Relaxed structures: Cd3Zn5Se4Te4

The amount of Br in Cd3Zn5Se4Te4 was varied, by putting it in place of one Se atom (site 2 of 4) in cells of 48 and 16 atoms. In each cell the atoms and the lattice relaxed.

Br substituting for Se (site 2 of 4) in Cd3Zn5Se4Te4 (R3m), 8.33% Br, relaxed in r2SCAN:
48
Lattice="-6.4688 -3.7346 -0.0002 -6.469 3.7349 -0.0003 2.1552 -1.2445 -28.1744" pbc="T T T"
Cd -6.47 -1.244 -28.065
Cd -2.157 -1.244 -28.065
Cd -4.314 2.49 -28.065
Te -4.313 -2.489 -26.856
Te -6.47 1.246 -26.855
Te -2.157 1.246 -26.856
Zn -4.314 -2.489 -24.222
Zn -6.47 1.246 -24.221
Zn -2.158 1.246 -24.222
Se -8.626 0.002 -23.547
Se -4.315 0.002 -23.547
Se -0.001 0 -23.547
Zn -6.47 -3.711 -21.123
Zn -8.646 -0.01 -21.123
Zn -4.293 -0.011 -21.123
Te -2.146 -1.251 -20.193
Te -6.47 -1.23 -20.194
Te -4.326 2.484 -20.194
Zn -6.47 -1.541 -17.61
Zn -10.524 -1.095 -17.611
Zn -2.409 -1.099 -17.608
Se -4.313 -2.489 -16.781
Br -6.474 1.247 -16.824
Se -2.157 1.245 -16.781
Zn -4.313 -2.49 -14.273
Zn -2.156 1.245 -14.273
Zn -6.47 1.245 -14.165
Se -8.619 0.003 -13.671
Se -4.319 0.003 -13.672
Se 0 -0.007 -13.671
Cd -8.626 0 -11.002
Cd -4.313 0 -11.003
Cd 0 0 -11.002
Te -6.469 -1.245 -9.813
Te -2.157 -1.245 -9.813
Te -4.313 2.489 -9.813
Zn -6.469 -1.246 -7.159
Zn -2.157 -1.245 -7.159
Zn -4.312 2.49 -7.159
Te -4.313 -2.49 -6.28
Te -6.469 1.245 -6.281
Te -2.156 1.245 -6.28
Cd -4.313 -2.49 -3.432
Cd -6.469 1.245 -3.433
Cd -2.156 1.245 -3.432
Se -8.625 0 -2.522
Se -4.313 0 -2.522
Se 0 0 -2.522

Br substituting for Se (site 2 of 4) in Cd3Zn5Se4Te4 (R3m), 8.33% Br, relaxed in PBEsol:
48
Lattice="-6.416 -3.7043 -0.0003 -6.4159 3.7042 -0.0005 2.137 -1.2341 -27.9282" pbc="T T T"
Cd -6.417 -1.232 -27.825
Cd -2.14 -1.233 -27.825
Cd -4.279 2.471 -27.825
Te -8.556 -2.468 -26.629
Te -4.279 -2.468 -26.629
Te -6.417 1.236 -26.627
Zn -8.556 -2.468 -24.012
Zn -4.278 -2.468 -24.012
Zn -6.417 1.237 -24.009
Se -6.417 -3.703 -23.353
Se -8.555 0.002 -23.353
Se -4.279 0.002 -23.353
Zn -6.417 -3.68 -20.94
Zn -8.576 -0.01 -20.941
Zn -4.258 -0.01 -20.94
Te -6.417 -1.218 -20.022
Te -2.126 -1.241 -20.022
Te -4.292 2.463 -20.022
Zn -6.417 -1.501 -17.452
Zn -10.463 -1.1 -17.452
Zn -2.37 -1.101 -17.451
Br -6.419 1.236 -16.687
Se -4.279 -2.469 -16.631
Se -2.14 1.235 -16.631
Zn -4.278 -2.47 -14.14
Zn -2.139 1.234 -14.14
Zn -6.417 1.234 -14.034
Se -8.55 0.002 -13.548
Se -4.283 0.002 -13.548
Se -0.001 -0.006 -13.547
Cd -8.554 -0.001 -10.902
Cd -4.279 -0.001 -10.902
Cd -0.001 -0.003 -10.902
Te -6.417 -1.237 -9.725
Te -2.141 -1.235 -9.725
Te -4.277 2.469 -9.725
Zn -6.417 -1.236 -7.092
Zn -2.14 -1.235 -7.091
Zn -4.277 2.469 -7.092
Te -4.278 -2.47 -6.22
Te -6.416 1.234 -6.222
Te -2.139 1.234 -6.22
Cd -4.278 -2.469 -3.4
Cd -6.416 1.235 -3.401
Cd -2.139 1.235 -3.4
Se -8.554 0 -2.505
Se -4.278 0 -2.505
Se 0 0 -2.504

Br substituting for Se (site 2 of 4) in Cd3Zn5Se4Te4 (R3m), 25% Br, spin-polarized, relaxed in r2SCAN:
16
Lattice="-4.3586 0.0001 -0.0001 -2.1793 -3.7747 -0.0001 2.1798 1.2585 28.1744" pbc="T T T"
Cd 0.001 0.001 0.086
Te -2.178 -1.258 1.248
Zn -2.178 -1.257 3.888
Se -4.357 -2.516 4.549
Zn -4.358 -2.516 6.987
Te 0 0 7.892
Zn 0 0 10.533
Br -2.18 -1.259 11.372
Zn -2.181 -1.259 14.228
Se -4.36 -2.517 14.555
Cd -4.359 -2.517 17.232
Te -0.001 0 18.389
Zn 0 0 21.043
Te -2.179 -1.258 21.897
Cd -2.178 -1.257 24.744
Se -4.357 -2.516 25.62
